Relaxed structures: BiSbTe3

Sheets with different numbers of (001) layers were taken from layered BiSbTe3, stacked as in the bulk. Indices refer to the conventional cell of the ordered crystal (P21/m). On the hexagonal axes of the simpler crystal in which Sb and Bi aren't told apart, (001) is of the type {0001}. Each sheet stands free in vacuum, and its atoms and in-plane lattice relaxed.

BiSbTe3 (P21/m), relaxed in PBE+D3(BJ) (VASP):
{"group": "P2_1/m", "cell": {"a": 7.501, "b": 4.327, "c": 10.362, "beta": 103.88}, "sites": [["Bi", "2e", 0.3538, 0.75, 0.8075], ["Sb", "2e", 0.1527, 0.75, 0.2041], ["Te", "2e", 0.0448, 0.25, 0.3708], ["Te", "2e", 0.2425, 0.25, 0.0036], ["Te", "2e", 0.4663, 0.25, 0.6311]]}

A sheet of BiSbTe3 (P21/m), 1 layer, relaxed in PBE+D3(BJ) (VASP):
10
Lattice="4.2913 0 0 0 7.4446 0 0 0 20.4588" pbc="T T F"
Te 3.218 3.053 6.476
Te 1.073 6.876 6.487
Sb 3.218 0.639 8.168
Bi 1.073 4.337 8.26
Te 1.073 1.805 10.201
Te 3.218 5.639 10.258
Bi 3.218 3.107 12.199
Sb 1.073 6.805 12.291
Te 3.218 0.569 13.972
Te 1.073 4.392 13.983

A sheet of BiSbTe3 (P21/m), 2 layers, relaxed in PBE+D3(BJ) (VASP):
20
Lattice="4.3066 0 0 0 7.4692 0 0 0 30.5181" pbc="T T F"
Te 3.23 3.056 6.461
Te 1.077 6.891 6.471
Sb 3.23 0.631 8.141
Bi 1.077 4.342 8.235
Te 1.077 1.802 10.169
Te 3.23 5.658 10.231
Bi 3.23 3.111 12.146
Sb 1.077 6.824 12.259
Te 3.23 0.578 13.949
Te 1.077 4.389 13.934
Te 1.077 1.896 16.569
Te 3.23 5.554 16.584
Sb 3.23 3.119 18.259
Bi 1.077 6.832 18.372
Te 3.23 0.672 20.349
Te 1.077 4.285 20.287
Bi 3.23 5.6 22.283
Sb 1.077 1.842 22.377
Te 3.23 3.051 24.048
Te 1.077 6.886 24.057
